Relaxed structures: Au2CdSiS3Te

In Au2CdSiS3Te, a fraction x of the S atoms was replaced by Se. Every composition used one cell of 8 atoms with 3 of these sites, and the atoms and the lattice relaxed.

Au2CdSiS3Te (Cm), relaxed in PBEsol (our DFT code):
{"group": "Cm", "cell": {"a": 8.286, "b": 8.136, "c": 6.786, "beta": 127.29}, "sites": [["Au", "4b", 0.4513, 0.3055, 0.0124], ["Cd", "2a", 0.1027, 0.5, 0.5744], ["S", "2a", 0.1794, 0, 0.3299], ["S", "4b", 0.1113, 0.2124, 0.7493], ["Si", "2a", 0.0441, 0, 0.5191], ["Te", "2a", 0.1627, 0.5, 0.2162]]}

Au2CdSiS3Te (Cm), relaxed in LDA (GPAW):
{"group": "Cm", "cell": {"a": 8.17, "b": 8.045, "c": 6.726, "beta": 127.03}, "sites": [["Au", "4b", 0.4592, 0.3052, 0.0031], ["Cd", "2a", 0.0959, 0.5, 0.5742], ["S", "2a", 0.1803, 0, 0.3361], ["S", "4b", 0.1108, 0.214, 0.7535], ["Si", "2a", 0.0403, 0, 0.5209], ["Te", "2a", 0.1575, 0.5, 0.2185]]}

Au2CdSiS3Te (Cm), relaxed in CAM-B3LYP (our DFT code):
{"group": "Cm", "cell": {"a": 8.417, "b": 8.018, "c": 7.238, "beta": 124.35}, "sites": [["Au", "4b", 0.4175, 0.2898, 0.9644], ["Cd", "2a", 0.0324, 0, 0.4839], ["S", "2a", 0.3364, 0.5, 0.6776], ["S", "4b", 0.3954, 0.2194, 0.2677], ["Si", "2a", 0.0238, 0.5, 0.467], ["Te", "2a", 0.4327, 0, 0.7442]]}

Au2CdSiSeS2Te (Cm), relaxed in PBEsol (our DFT code) (doubtful: it relaxed to a cell whose proportions differ from the given one's by over 8%):
{"group": "Cm", "cell": {"a": 8.406, "b": 8.366, "c": 6.767, "beta": 128.06}, "sites": [["Au", "4b", 0.0594, 0.2054, 0.0054], ["Cd", "2a", 0.4696, 0.5, 0.6049], ["S", "4b", 0.1403, 0.2897, 0.7431], ["Se", "2a", 0.1404, 0, 0.3266], ["Si", "2a", 0.4818, 0, 0.521], ["Te", "2a", 0.0577, 0.5, 0.2136]]}

Au2CdSiSeS2Te (Cm), relaxed in r2SCAN (our DFT code):
{"group": "Cm", "cell": {"a": 8.643, "b": 8.327, "c": 6.952, "beta": 127.26}, "sites": [["Au", "4b", 0.4178, 0.298, 0.9834], ["Cd", "2a", 0.0456, 0, 0.3999], ["S", "4b", 0.3744, 0.2109, 0.2694], ["Se", "2a", 0.355, 0.5, 0.6759], ["Si", "2a", 0.0236, 0.5, 0.4806], ["Te", "2a", 0.4425, 0, 0.7749]]}

Au2CdSiSeS2Te (Cm), relaxed in LDA (GPAW) (doubtful: it relaxed to a cell whose proportions differ from the given one's by over 8%):
{"group": "Cm", "cell": {"a": 8.284, "b": 8.322, "c": 6.668, "beta": 127.94}, "sites": [["Au", "4b", 0.4551, 0.2932, 0.0022], ["Cd", "2a", 0.0241, 0, 0.3912], ["S", "4b", 0.3554, 0.2114, 0.2547], ["Se", "2a", 0.356, 0.5, 0.6674], ["Si", "2a", 0.014, 0.5, 0.4781], ["Te", "2a", 0.4359, 0, 0.7865]]}

Au2CdSiSeS2Te (Cm), relaxed in CAM-B3LYP (our DFT code):
{"group": "Cm", "cell": {"a": 8.545, "b": 8.135, "c": 7.337, "beta": 124.76}, "sites": [["Au", "4b", 0.4224, 0.2702, 0.9692], ["Cd", "2a", 0.029, 0, 0.4776], ["S", "4b", 0.3938, 0.218, 0.2669], ["Se", "2a", 0.3467, 0.5, 0.6906], ["Si", "2a", 0.0171, 0.5, 0.4621], ["Te", "2a", 0.4258, 0, 0.7345]]}

Au2CdSiSe2STe (Cm), relaxed in PBEsol (our DFT code):
{"group": "Cm", "cell": {"a": 8.706, "b": 8.335, "c": 6.92, "beta": 128.81}, "sites": [["Au", "4b", 0.4542, 0.298, 0.0249], ["Cd", "2a", 0.1504, 0.5, 0.6021], ["S", "2a", 0.1698, 0, 0.3247], ["Se", "4b", 0.0994, 0.219, 0.7439], ["Si", "2a", 0.0306, 0, 0.492], ["Te", "2a", 0.1561, 0.5, 0.2067]]}

Au2CdSiSe2STe (Cm), relaxed in r2SCAN (our DFT code):
{"group": "Cm", "cell": {"a": 8.983, "b": 8.302, "c": 7.119, "beta": 128.42}, "sites": [["Au", "4b", 0.4126, 0.3001, 0.9688], ["Cd", "2a", 0.064, 0, 0.4031], ["S", "2a", 0.3355, 0.5, 0.6744], ["Se", "4b", 0.3683, 0.2205, 0.2666], ["Si", "2a", 0.039, 0.5, 0.5052], ["Te", "2a", 0.451, 0, 0.7834]]}

Au2CdSiSe2STe (Cm), relaxed in LDA (SIESTA) (doubtful: it relaxed to a cell whose proportions differ from the given one's by over 8%):
{"group": "Cm", "cell": {"a": 8.512, "b": 8.384, "c": 6.807, "beta": 128.15}, "sites": [["Au", "4b", 0.4329, 0.3066, 0.9717], ["Cd", "2a", 0.0456, 0, 0.4083], ["S", "2a", 0.3472, 0.5, 0.6602], ["Se", "4b", 0.3515, 0.2193, 0.2576], ["Si", "2a", 0.039, 0.5, 0.5076], ["Te", "2a", 0.4503, 0, 0.8023]]}

Au2CdSiSe3Te (Cm), relaxed in HSE06 (our DFT code):
{"group": "Cm", "cell": {"a": 9.111, "b": 8.321, "c": 7.25, "beta": 128.52}, "sites": [["Au", "4b", 0.4187, 0.2891, 0.9761], ["Cd", "2a", 0.0612, 0, 0.404], ["Se", "2a", 0.343, 0.5, 0.6797], ["Se", "4b", 0.3669, 0.2211, 0.2644], ["Si", "2a", 0.0304, 0.5, 0.4994], ["Te", "2a", 0.4454, 0, 0.7729]]}

Au2CdSiSe3Te (Cm), relaxed in PBEsol (our DFT code):
{"group": "Cm", "cell": {"a": 8.789, "b": 8.459, "c": 6.948, "beta": 129.06}, "sites": [["Au", "4b", 0.4351, 0.29, 0.9842], ["Cd", "2a", 0.0474, 0, 0.3808], ["Se", "2a", 0.3531, 0.5, 0.675], ["Se", "4b", 0.3539, 0.2195, 0.2594], ["Si", "2a", 0.0298, 0.5, 0.5035], ["Te", "2a", 0.4429, 0, 0.7905]]}

Au2CdSiSe3Te (Cm), relaxed in r2SCAN (our DFT code):
{"group": "Cm", "cell": {"a": 9.042, "b": 8.43, "c": 7.148, "beta": 128.77}, "sites": [["Au", "4b", 0.4188, 0.2926, 0.9781], ["Cd", "2a", 0.0594, 0, 0.3852], ["Se", "2a", 0.3473, 0.5, 0.6781], ["Se", "4b", 0.3653, 0.2196, 0.2675], ["Si", "2a", 0.0316, 0.5, 0.5025], ["Te", "2a", 0.4447, 0, 0.7799]]}

Au2CdSiSe3Te (Cm), relaxed in LDA (GPAW):
{"group": "Cm", "cell": {"a": 8.658, "b": 8.423, "c": 6.835, "beta": 128.88}, "sites": [["Au", "4b", 0.444, 0.2885, 0.9883], ["Cd", "2a", 0.0428, 0, 0.3758], ["Se", "2a", 0.3522, 0.5, 0.6708], ["Se", "4b", 0.3517, 0.2207, 0.2601], ["Si", "2a", 0.028, 0.5, 0.5036], ["Te", "2a", 0.4367, 0, 0.79]]}
